Computed properties of LiInO2 (P4/nmm)

The starting structure is that of LiBiO2 (P4/nmm), with Bi replaced by In.

PBE+D3(BJ): plane-wave DFT (VASP), gave the structure
G0W0@PBEsol: many-body GW (VASP), at the PBE+D3(BJ) geometry
SevenNet-0+D3(BJ): machine-learned potential, relaxed for itself

Computing times, on virtual CPUs of a shared server
Method | k-points | One run
PBE+D3(BJ) (VASP) | 7×7×3 | not given
r2SCAN+D3(BJ) (GPAW) | 7×7×3 | 1.8 min on 2 CPUs
HSE06@PBE (GPAW) | 4×4×2 | 1.7 min on 2 CPUs
G0W0@PBEsol (VASP) | 3×3×2 | not given
SevenNet-0+D3(BJ) | n/a | under 1 s on 1 CPU
One run is the wall time to compute the 8-atom cell from scratch, at fixed geometry with those k-points, plus any analysis of its bands, orbitals and charges, which differs between methods.

The G0W0@PBEsol gap is rough, as its k-mesh is coarse.

The crystal is tetragonal (P4/nmm). Its primitive cell in fractional coordinates:
a, b, c = 3.324, 3.324, 8.366 Å; α, β, γ = 90°, 90°, 90°
Li 0.5 0.5 0.5
Li 0 0 0.5
O 0.5 0 0.6114
O 0 0.5 0.3886
O 0 0.5 0.8949
O 0.5 0 0.1051
In 0.5 0 0.8473
In 0 0.5 0.1527

In has 6 O at 1.97 to 2.38 Å.

At 0 K, PBE+D3(BJ) finds no imaginary vibration at the zone centre.

Property | PBE+D3(BJ) | G0W0@PBEsol | SevenNet-0+D3(BJ)
Band gap (eV) | 1.23 | 2.62 | n/a
Formation energy (eV/atom) | −1.720 | n/a | −1.717
Volume per atom (Å³) | 11.55 | n/a | 11.73
Bulk modulus (GPa) | 111 | n/a | 107
Harmonic-mean electron mass (m_e) | 0.431 | n/a | n/a
Shear modulus (GPa) | 45 | n/a | 36

In PBE+D3(BJ) the gap is nearly direct; the valence edge is mainly O p; the conduction edge is mainly O p and In s. In Quantum ESPRESSO, PBE+D3(BJ) gives a band gap of 1.35 eV.

A sample of this composition has been made, with a cell that fits I41/amd (Glaum et al., 1991).